Crystal record: Au4SrP2 (R-3m)

This crystal was built from Li4SrP2 (R-3m) by replacing Li by Au.

Structure relaxed by PBEsol in the program Quantum ESPRESSO. Relaxed separately: the machine-learned potential MACE-MPA-0, LAK (VASP) and LDA (VASP).

Computing times, on virtual CPUs of a shared server
Method | k-points | One run
PBEsol (Quantum ESPRESSO) | 8×8×8 | 2.1 min on 6 CPUs
LDA (VASP) | 8×8×8 | not given
LAK (VASP) | 8×8×8 | not given
MACE-MPA-0 | n/a | under 1 s on 1 CPU
One run is the wall time to compute the 7-atom cell from scratch, at fixed geometry with those k-points, plus any analysis of its bands, orbitals and charges, which differs between methods.

A machine-learned potential finds that this structure, once disturbed, distorts and gains at least 91 meV per atom. The density of states is a broadened average over interpolated bands, and can be 20% or more from the value at the Fermi level itself. The formation energy's elemental references include orthorhombic P.

{"space_group": "R-3m (No. 166, hexagonal axes)", "abc_angstrom": [4.395, 4.395, 24.12], "angles": [90, 90, 120], "sites": [["Au", "6c", 0, 0, 0.4209], ["Au", "6c", 0, 0, 0.1477], ["P", "6c", 0, 0, 0.2529], ["Sr", "3a", 0, 0, 0]]}

At 0 K, MACE-MPA-0 finds a vibration that is very soft or unstable.

Property | Method and value
Formation energy (eV/atom) | PBEsol gives −0.294, MACE-MPA-0 gives −0.233, LDA gives −0.310
Volume per atom (Å³) | PBEsol gives 19.21, MACE-MPA-0 gives 20.44, LAK gives 21.49, LDA gives 18.80
Bulk modulus (GPa) | MACE-MPA-0 gives 68
Density of states at E_F (states/eV per atom) | PBEsol gives 0.22, LAK gives 0.12, LDA gives 0.23

It has no band gap in PBEsol.